Relaxed structures: NbWAl10

A uniaxial stress strained NbWAl10 along [0001]. Positive strain is tensile. The atoms and the rest of the lattice relaxed, so that the only stress is the imposed one.

NbWAl10 (R-3), -2% uniaxial strain along [0001], relaxed in r2SCAN (VASP):
{"group": "R-3", "cell": {"a": 4.97, "c": 25.822}, "sites": [["Al", "6c", 0, 0, 0.1692], ["Al", "6c", 0, 0, 0.3302], ["Al", "18f", 0.0048, 0.3447, 0.2495], ["Nb", "3a", 0, 0, 0], ["W", "3b", 0, 0, 0.5]]}

NbWAl10 (R-3), -2% uniaxial strain along [0001], relaxed in PBEsol (VASP):
{"group": "R-3", "cell": {"a": 4.986, "c": 25.801}, "sites": [["Al", "6c", 0, 0, 0.1696], ["Al", "6c", 0, 0, 0.3299], ["Al", "18f", 0.0039, 0.347, 0.2495], ["Nb", "3a", 0, 0, 0], ["W", "3b", 0, 0, 0.5]]}

NbWAl10 (R-3), -1% uniaxial strain along [0001], relaxed in r2SCAN (VASP):
{"group": "R-3", "cell": {"a": 4.958, "c": 26.085}, "sites": [["Al", "6c", 0, 0, 0.1692], ["Al", "6c", 0, 0, 0.3303], ["Al", "18f", 0.0047, 0.3438, 0.2495], ["Nb", "3a", 0, 0, 0], ["W", "3b", 0, 0, 0.5]]}

NbWAl10 (R-3), -1% uniaxial strain along [0001], relaxed in PBEsol (VASP):
{"group": "R-3", "cell": {"a": 4.972, "c": 26.064}, "sites": [["Al", "6c", 0, 0, 0.1695], ["Al", "6c", 0, 0, 0.3301], ["Al", "18f", 0.0038, 0.658, 0.2495], ["Nb", "3a", 0, 0, 0], ["W", "3b", 0, 0, 0.5]]}

NbWAl10 (R-3), +1% uniaxial strain along [0001], relaxed in r2SCAN (VASP):
{"group": "R-3", "cell": {"a": 4.935, "c": 26.612}, "sites": [["Al", "6c", 0, 0, 0.1691], ["Al", "6c", 0, 0, 0.3305], ["Al", "18f", 0.0041, 0.6753, 0.5827], ["Nb", "3a", 0, 0, 0], ["W", "3b", 0, 0, 0.5]]}

NbWAl10 (R-3), +1% uniaxial strain along [0001], relaxed in PBEsol (VASP):
{"group": "R-3", "cell": {"a": 4.948, "c": 26.591}, "sites": [["Al", "6c", 0, 0, 0.1694], ["Al", "6c", 0, 0, 0.3303], ["Al", "18f", 0.0038, 0.3437, 0.2494], ["Nb", "3a", 0, 0, 0], ["W", "3b", 0, 0, 0.5]]}

NbWAl10 (R-3), +2% uniaxial strain along [0001], relaxed in r2SCAN (VASP):
{"group": "R-3", "cell": {"a": 4.924, "c": 26.876}, "sites": [["Al", "6c", 0, 0, 0.1691], ["Al", "6c", 0, 0, 0.3305], ["Al", "18f", 0.0031, 0.3287, 0.5827], ["Nb", "3a", 0, 0, 0], ["W", "3b", 0, 0, 0.5]]}

NbWAl10 (R-3), +2% uniaxial strain along [0001], relaxed in PBEsol (VASP):
{"group": "R-3", "cell": {"a": 4.937, "c": 26.854}, "sites": [["Al", "6c", 0, 0, 0.1693], ["Al", "6c", 0, 0, 0.3304], ["Al", "18f", 0.0038, 0.3426, 0.2494], ["Nb", "3a", 0, 0, 0], ["W", "3b", 0, 0, 0.5]]}

NbWAl10 (R-3), +2% uniaxial strain along [0001], other dimensions held, relaxed in r2SCAN (VASP):
{"group": "R-3", "cell": {"a": 4.946, "c": 26.876}, "sites": [["Al", "6c", 0, 0, 0.1692], ["Al", "6c", 0, 0, 0.3305], ["Al", "18f", 0.0039, 0.6752, 0.5827], ["Nb", "3a", 0, 0, 0], ["W", "3b", 0, 0, 0.5]]}

NbWAl10 (R-3), +2% uniaxial strain along [0001], other dimensions held, relaxed in PBEsol (VASP):
{"group": "R-3", "cell": {"a": 4.96, "c": 26.854}, "sites": [["Al", "6c", 0, 0, 0.1694], ["Al", "6c", 0, 0, 0.3303], ["Al", "18f", 0.0038, 0.6604, 0.2493], ["Nb", "3a", 0, 0, 0], ["W", "3b", 0, 0, 0.5]]}
